Relaxed structures: Bi2PCl2I

Sheets with different numbers of (010) layers were taken from layered Bi2PCl2I, stacked as in the bulk. Indices refer to the conventional cell of the ordered crystal (Pmn21). Each sheet stands free in vacuum, and its atoms and in-plane lattice relaxed.

A sheet of Bi2PCl2I (Pmn21), 1 layer, relaxed in PBE+D3(BJ) (GPAW):
12
Lattice="8.179 0 0 0 4.0988 0 0 0 21.0946" pbc="T T F"
Cl 6.811 2.049 6.244
Bi 4.983 0 6.48
Cl 3.05 2.049 6.546
I 0.867 0 8.737
P 5.252 0 9.062
Bi 3.574 2.049 9.739
Bi 7.663 0 11.356
P 1.162 2.049 12.033
I 4.957 2.049 12.358
Cl 7.139 0 14.549
Bi 0.894 2.049 14.614
Cl 2.722 0 14.85

A sheet of Bi2PCl2I (Pmn21), 2 layers, relaxed in PBE+D3(BJ) (GPAW):
24
Lattice="8.1871 0 0 0 4.1258 0 0 0 31.967" pbc="T T F"
Cl 6.806 2.063 6.27
Bi 4.987 0 6.485
Cl 3.065 2.063 6.536
I 0.884 0 8.692
P 5.23 0 9.067
Bi 3.558 2.063 9.736
Bi 7.672 0 11.302
P 1.139 2.063 11.989
I 4.983 2.063 12.339
Cl 7.17 0 14.449
Cl 2.729 0 14.595
Bi 0.899 2.063 14.579
Bi 4.993 0 17.388
Cl 6.823 2.063 17.372
Cl 3.076 2.063 17.518
I 0.89 0 19.628
P 5.232 0 19.978
Bi 3.578 2.063 20.665
Bi 7.651 0 22.231
P 1.136 2.063 22.9
I 4.977 2.063 23.275
Cl 7.159 0 25.431
Bi 0.893 2.063 25.482
Cl 2.712 0 25.697
